Relaxed structures: CoWP

Films of CoWP with (010) faces were cut to different thicknesses. Each has the bulk's composition, and bare surfaces. Indices refer to the conventional cell of the ordered crystal (Pnma). The in-plane lattice was held at the bulk's, and all atoms relaxed.

The (010) surface of CoWP (Pnma), 3.8 Å film, relaxed in PBE (GPAW):
12
Lattice="6.755 0 0 0 5.7899 0 0 0 14.8765" pbc="T T F"
Co 6.502 1.015 6.321
P 3.637 1.703 6.316
Co 3.631 3.91 6.321
P 6.496 4.598 6.316
W 1.379 2.852 7.054
W 1.998 5.747 7.054
W 4.757 0.043 7.822
W 5.376 2.938 7.822
P 0.259 1.192 8.561
Co 3.124 1.879 8.556
P 3.118 4.087 8.561
Co 0.253 4.774 8.556

The (010) surface of CoWP (Pnma), 5.6 Å film, relaxed in PBE (GPAW):
18
Lattice="6.755 0 0 0 5.7899 0 0 0 16.753" pbc="T T F"
P 3.985 1.5 6.268
P 6.147 4.395 6.268
Co 6.16 0.817 6.555
Co 3.973 3.712 6.555
W 2.076 0.146 6.874
W 1.302 3.041 6.874
W 4.666 0.059 8.376
P 0.541 1.319 8.376
Co 3.168 2.036 8.376
W 5.466 2.954 8.376
P 2.836 4.214 8.376
Co 0.21 4.931 8.376
W 2.076 0.146 9.879
W 1.302 3.041 9.879
Co 6.16 0.817 10.198
Co 3.973 3.712 10.198
P 3.985 1.5 10.485
P 6.147 4.395 10.485
